Relaxed structures: Ag2ZnGeS4

Biaxial strain was applied to Ag2ZnGeS4 in the (001) plane. Positive strain is tensile. The atoms and the rest of the lattice relaxed, so that the only stress is the imposed one.

Ag2ZnGeS4 (I-4), relaxed in LDA (GPAW):
{"group": "I-4", "cell": {"a": 5.561, "c": 10.423}, "sites": [["Ag", "2b", 0, 0, 0.5], ["Ag", "2d", 0, 0.5, 0.75], ["Ge", "2a", 0, 0, 0], ["S", "8g", 0.2191, 0.7558, 0.1238], ["Zn", "2c", 0, 0.5, 0.25]]}

Ag2ZnGeS4 (I-4), -1.5% biaxial strain in the (001) plane, relaxed in LDA (GPAW):
{"group": "I-4", "cell": {"a": 5.477, "c": 10.655}, "sites": [["Ag", "2b", 0, 0, 0.5], ["Ag", "2d", 0, 0.5, 0.75], ["Ge", "2a", 0, 0, 0], ["S", "8g", 0.2199, 0.7553, 0.1235], ["Zn", "2c", 0, 0.5, 0.25]]}

Ag2ZnGeS4 (I-4), -0.75% biaxial strain in the (001) plane, relaxed in LDA (GPAW):
{"group": "I-4", "cell": {"a": 5.519, "c": 10.54}, "sites": [["Ag", "2b", 0, 0, 0.5], ["Ag", "2d", 0, 0.5, 0.75], ["Ge", "2a", 0, 0, 0], ["S", "8g", 0.2195, 0.7555, 0.1237], ["Zn", "2c", 0, 0.5, 0.25]]}

Ag2ZnGeS4 (I-4), +0.75% biaxial strain in the (001) plane, relaxed in LDA (GPAW):
{"group": "I-4", "cell": {"a": 5.602, "c": 10.306}, "sites": [["Ag", "2b", 0, 0, 0.5], ["Ag", "2d", 0, 0.5, 0.75], ["Ge", "2a", 0, 0, 0], ["S", "8g", 0.2187, 0.756, 0.1239], ["Zn", "2c", 0, 0.5, 0.25]]}

Ag2ZnGeS4 (I-4), +1.5% biaxial strain in the (001) plane, relaxed in LDA (GPAW):
{"group": "I-4", "cell": {"a": 5.644, "c": 10.187}, "sites": [["Ag", "2b", 0, 0, 0.5], ["Ag", "2d", 0, 0.5, 0.75], ["Ge", "2a", 0, 0, 0], ["S", "8g", 0.2184, 0.7563, 0.1241], ["Zn", "2c", 0, 0.5, 0.25]]}

Ag2ZnGeS4 (I-4), +1.5% biaxial strain in the (001) plane, other dimensions held, relaxed in LDA (GPAW):
{"group": "I-4", "cell": {"a": 5.644, "c": 10.423}, "sites": [["Ag", "2b", 0, 0, 0.5], ["Ag", "2d", 0, 0.5, 0.75], ["Ge", "2a", 0, 0, 0], ["S", "8g", 0.218, 0.7567, 0.1237], ["Zn", "2c", 0, 0.5, 0.25]]}
